Relaxed structures: IrSi

Films of IrSi with (001) faces were cut to different thicknesses. Each has the bulk's composition, and bare surfaces. The in-plane lattice was held at the bulk's, and all atoms relaxed.

The (001) surface of IrSi (P213), 4.7 Å film, relaxed in PBEsol (VASP):
8
Lattice="4.729 0 0 0 4.729 0 0 0 16.2125" pbc="T T F"
Si 3.059 3.131 6.645
Ir 0.765 3.943 6.715
Si 0.809 1.604 7.197
Ir 3.192 0.781 7.319
Ir 3.901 3.145 8.894
Si 1.555 3.968 9.015
Ir 1.599 1.578 9.497
Si 4.034 0.766 9.568

The (001) surface of IrSi (P213), 7.1 Å film, relaxed in PBEsol (VASP):
12
Lattice="4.729 0 0 0 4.729 0 0 0 18.5771" pbc="T T F"
Si 3.081 3.182 6.619
Ir 0.768 3.966 6.663
Si 0.814 1.629 7.201
Ir 3.164 0.837 7.383
Ir 3.926 3.125 8.949
Si 1.621 3.976 8.879
Ir 1.561 1.604 9.628
Si 3.986 0.753 9.698
Ir 0.8 3.892 11.194
Si 3.178 3.1 11.376
Ir 3.133 0.763 11.914
Si 0.717 1.547 11.958

The (001) surface of IrSi (P213), 9.5 Å film, relaxed in PBEsol (VASP):
16
Lattice="4.729 0 0 0 4.729 0 0 0 20.9417" pbc="T T F"
Si 3.07 3.137 6.634
Ir 0.761 3.937 6.655
Si 0.799 1.601 7.194
Ir 3.148 0.796 7.403
Ir 3.957 3.143 8.947
Si 1.615 3.963 8.881
Si 3.982 0.753 9.703
Ir 1.539 1.586 9.651
Si 3.112 3.118 11.238
Ir 0.826 3.951 11.29
Ir 3.137 0.778 11.995
Si 0.749 1.599 12.061
Ir 3.946 3.16 13.539
Si 1.566 3.965 13.748
Si 4.024 0.773 14.308
Ir 1.604 1.572 14.287
